Relaxed structures: La2Pt3Sn

In La2Pt3Sn, one Sn atom in 6 was replaced by Al, In or Sb. All runs used one cell of 36 atoms, in which the atoms and the lattice relaxed.

La2Pt3Sn (P63/mmc), relaxed in r2SCAN:
{"group": "P6_3/mmc", "cell": {"a": 4.539, "c": 16.34}, "sites": [["La", "4e", 0, 0, 0.1194], ["Pt", "2c", "1/3", "2/3", 0.25], ["Pt", "4f", "1/3", "2/3", 0.501], ["Sn", "2d", "1/3", "2/3", 0.75]]}

La2Pt3Sn (P63/mmc), relaxed in PBEsol:
{"group": "P6_3/mmc", "cell": {"a": 4.52, "c": 15.863}, "sites": [["La", "4e", 0, 0, 0.1194], ["Pt", "2c", "1/3", "2/3", 0.25], ["Pt", "4f", "1/3", "2/3", 0.5012], ["Sn", "2d", "1/3", "2/3", 0.75]]}

Al substituting for Sn in La2Pt3Sn (P63/mmc), 1 in 6, relaxed in r2SCAN:
{"group": "P-62m", "cell": {"a": 7.835, "c": 16.336}, "sites": [["Al", "1b", 0, 0, 0.5], ["La", "6i", 0, 0.6648, 0.1311], ["La", "6i", 0, 0.6709, 0.3704], ["Pt", "1a", 0, 0, 0], ["Pt", "2c", "1/3", "2/3", 0], ["Pt", "2e", 0, 0, 0.2532], ["Pt", "3g", 0, 0.3107, 0.5], ["Pt", "4h", "1/3", "2/3", 0.2523], ["Pt", "6i", 0, 0.3332, 0.2497], ["Sn", "2d", "1/3", "2/3", 0.5], ["Sn", "3f", 0, 0.3326, 0]]}

Al substituting for Sn in La2Pt3Sn (P63/mmc), 1 in 6, relaxed in PBEsol:
{"group": "P-62m", "cell": {"a": 7.797, "c": 15.902}, "sites": [["Al", "1b", 0, 0, 0.5], ["La", "6i", 0, 0.6648, 0.1311], ["La", "6i", 0, 0.6717, 0.3706], ["Pt", "1a", 0, 0, 0], ["Pt", "2c", "1/3", "2/3", 0], ["Pt", "2e", 0, 0, 0.2525], ["Pt", "3g", 0, 0.3127, 0.5], ["Pt", "4h", "1/3", "2/3", 0.2528], ["Pt", "6i", 0, 0.3334, 0.2494], ["Sn", "2d", "1/3", "2/3", 0.5], ["Sn", "3f", 0, 0.3326, 0]]}

In substituting for Sn in La2Pt3Sn (P63/mmc), 1 in 6, relaxed in r2SCAN:
{"group": "P-62m", "cell": {"a": 7.874, "c": 16.276}, "sites": [["In", "1b", 0, 0, 0.5], ["La", "6i", 0, 0.6635, 0.3682], ["La", "6i", 0, 0.6657, 0.1304], ["Pt", "1a", 0, 0, 0], ["Pt", "2c", "1/3", "2/3", 0], ["Pt", "2e", 0, 0, 0.2543], ["Pt", "3g", 0, 0.3328, 0.5], ["Pt", "4h", "1/3", "2/3", 0.2512], ["Pt", "6i", 0, 0.3325, 0.2494], ["Sn", "2d", "1/3", "2/3", 0.5], ["Sn", "3f", 0, 0.333, 0]]}

In substituting for Sn in La2Pt3Sn (P63/mmc), 1 in 6, relaxed in PBEsol:
{"group": "P-62m", "cell": {"a": 7.838, "c": 15.82}, "sites": [["In", "1b", 0, 0, 0.5], ["La", "6i", 0, 0.6643, 0.3686], ["La", "6i", 0, 0.6658, 0.1306], ["Pt", "1a", 0, 0, 0], ["Pt", "2c", "1/3", "2/3", 0], ["Pt", "2e", 0, 0, 0.2539], ["Pt", "3g", 0, 0.3337, 0.5], ["Pt", "4h", "1/3", "2/3", 0.2515], ["Pt", "6i", 0, 0.3327, 0.249], ["Sn", "2d", "1/3", "2/3", 0.5], ["Sn", "3f", 0, 0.333, 0]]}

Sb substituting for Sn in La2Pt3Sn (P63/mmc), 1 in 6, relaxed in r2SCAN:
{"group": "P-62m", "cell": {"a": 7.863, "c": 16.323}, "sites": [["La", "6i", 0, 0.6665, 0.1305], ["La", "6i", 0, 0.6677, 0.3693], ["Pt", "1a", 0, 0, 0], ["Pt", "2c", "1/3", "2/3", 0], ["Pt", "2e", 0, 0, 0.2491], ["Pt", "3g", 0, 0.3345, 0.5], ["Pt", "4h", "1/3", "2/3", 0.251], ["Pt", "6i", 0, 0.3337, 0.2486], ["Sb", "1b", 0, 0, 0.5], ["Sn", "2d", "1/3", "2/3", 0.5], ["Sn", "3f", 0, 0.3332, 0]]}

Sb substituting for Sn in La2Pt3Sn (P63/mmc), 1 in 6, relaxed in PBEsol:
{"group": "P-62m", "cell": {"a": 7.827, "c": 15.876}, "sites": [["La", "6i", 0, 0.6666, 0.1302], ["La", "6i", 0, 0.6683, 0.3691], ["Pt", "1a", 0, 0, 0], ["Pt", "2c", "1/3", "2/3", 0], ["Pt", "2e", 0, 0, 0.2485], ["Pt", "3g", 0, 0.3343, 0.5], ["Pt", "4h", "1/3", "2/3", 0.2511], ["Pt", "6i", 0, 0.3338, 0.2481], ["Sb", "1b", 0, 0, 0.5], ["Sn", "2d", "1/3", "2/3", 0.5], ["Sn", "3f", 0, 0.3333, 0]]}
